Computed properties of RhCu2Al6 (C2/m)

The starting structure is that of Al2Cu (P4/mmm), with 1/3 of the Cu replaced by Rh in one ordered arrangement.

How was it computed?
We optimised the atoms and lattice with plane-wave PBE in VASP, keeping the symmetry. For comparison we relaxed it with the machine-learned potential PET-OMat-S.

Computing times, on virtual CPUs of a shared server
Method | k-points | One run
PBE (VASP) | 6×6×5 | not given
r2SCAN (GPAW) | 6×6×5 | 2.4 min on 8 CPUs
PET-OMat-S | n/a | under 1 s on 1 CPU
One run is the wall time to compute the 9-atom cell from scratch, at fixed geometry with those k-points, plus any analysis of its bands, orbitals and charges, which differs between methods.

A machine-learned potential finds that this structure, once disturbed, distorts and gains at least 12 meV per atom. The density of states is a broadened average over interpolated bands, and can be 20% or more from the value at the Fermi level itself.

Where are the atoms?
data_RhCu2Al6
_symmetry_space_group_name_H-M 'C2/m'
_symmetry_Int_Tables_number 12
_cell_length_a 8.179
_cell_length_b 5.942
_cell_length_c 6.598
_cell_angle_alpha 90
_cell_angle_beta 111.24
_cell_angle_gamma 90
loop_
_atom_site_label
_atom_site_fract_x
_atom_site_fract_y
_atom_site_fract_z
Al1 0.25 0.25 0
Al2 0.0798 0.2422 0.3411
Cu1 0.3332 0 0.338
Rh1 0 0 0

What does the calculation predict?
Property | PBE | PET-OMat-S
Formation energy (eV/atom) | −0.269 | −0.270
Volume per atom (Å³) | 16.60 | 16.55
Density of states at E_F (states/eV per atom) | 0.29 | n/a

It has no band gap in PBE. With 9×9×7 k-points in place of 6×6×5, PBE gives a density of states at E_F of 0.32 states/eV per atom.

What is known of its stability?
At 0 K, PET-OMat-S finds it unstable, with imaginary vibration at the zone centre (down to 91i cm⁻¹).